Relaxed structures from a DFT study of 3C-SiC (F-43m) with Sb on 3.12% of the Si sites (1.5×10²¹ cm⁻³); periodic array of neutral dopants, at the undoped r2SCAN lattice

They can include metastable forms, forms that only their symmetry keeps from distorting, and reference structures, such as a clean host or a free molecule. Many lattices were held, and may come from another functional.

A doped cell (32 C, 1 Sb and 31 Si atoms), relaxed in r2SCAN on the undoped crystal's lattice:
64
Lattice="8.7134 0 0 0 8.7134 0 0 0 8.7134" pbc="T T T"
Si 6.494 2.218 0.002
Si 2.215 6.497 0.002
C 5.444 1.091 1.087
C 3.279 3.283 1.092
C 7.622 3.268 1.087
C 1.087 5.447 1.087
C 5.43 5.433 1.092
C 3.265 7.626 1.087
C 1.187 1.19 1.187
C 7.522 7.525 1.187
Si 6.494 0.005 2.215
Si 4.357 2.185 2.182
Si 8.707 2.218 2.215
Si 2.181 4.36 2.182
Si 6.528 4.356 2.182
Si 0.002 6.497 2.215
Si 4.352 6.531 2.182
Si 2.215 8.71 2.215
C 3.28 1.096 3.28
C 7.622 1.09 3.265
C 1.092 3.283 3.28
C 5.443 3.27 3.266
C 3.266 5.446 3.266
C 7.617 5.433 3.28
C 1.087 7.625 3.266
C 5.43 7.621 3.28
Si 4.355 0.001 4.355
Si 8.711 0.001 4.355
Si 2.181 2.185 4.357
Si 6.528 2.185 4.352
Si 4.354 4.358 4.355
Si 8.711 4.358 4.355
Si 2.182 6.531 4.353
Si 6.528 6.531 4.357
C 1.087 1.09 5.444
C 5.43 1.096 5.43
C 3.266 3.27 5.443
C 7.617 3.282 5.43
C 1.092 5.433 5.43
C 5.443 5.446 5.443
C 3.28 7.62 5.43
C 7.622 7.625 5.444
Si 2.215 0.005 6.494
Si 0.002 2.218 6.494
Si 4.352 2.185 6.528
Si 2.181 4.355 6.528
Si 6.528 4.36 6.528
Si 4.357 6.531 6.528
Si 8.707 6.497 6.494
Si 6.494 8.711 6.494
C 7.522 1.19 7.522
C 1.187 7.525 7.522
C 3.265 1.09 7.623
C 1.087 3.269 7.622
C 5.43 3.283 7.617
C 3.279 5.433 7.617
C 7.622 5.447 7.622
C 5.444 7.626 7.622
Si 4.355 0.001 8.711
Sb 8.711 0.001 8.711
Si 2.215 2.219 8.707
Si 4.355 4.358 8.711
Si 8.711 4.358 8.711
Si 6.494 6.497 8.707
